Relaxed structures: K3Ag3As2

In K3Ag3As2, every K atom was replaced by Na or Rb. Each began in the structure of K3Ag3As2, and the atoms and the lattice relaxed within its symmetry.

K3Ag3As2 (R-3m), relaxed in r2SCAN (VASP):
{"group": "R-3m", "cell": {"a": 5.977, "c": 21.444}, "sites": [["Ag", "9e", 0, 0.5, 0], ["As", "6c", 0, 0, 0.2454], ["K", "3b", 0, 0, 0.5], ["K", "6c", 0, 0, 0.0914]]}

Rb3Ag3As2 (R-3m), held on the lattice of K3Ag3As2, relaxed in r2SCAN (VASP):
{"group": "R-3m", "cell": {"a": 5.977, "c": 21.445}, "sites": [["Ag", "9e", 0, 0.5, 0], ["As", "6c", 0, 0, 0.2465], ["Rb", "3b", 0, 0, 0.5], ["Rb", "6c", 0, 0, 0.091]]}

Rb3Ag3As2 (R-3m), held on the lattice of K3Ag3As2, relaxed in PBEsol (VASP):
{"group": "R-3m", "cell": {"a": 5.928, "c": 21.173}, "sites": [["Ag", "9e", 0, 0.5, 0], ["As", "6c", 0, 0, 0.246], ["Rb", "3b", 0, 0, 0.5], ["Rb", "6c", 0, 0, 0.0905]]}
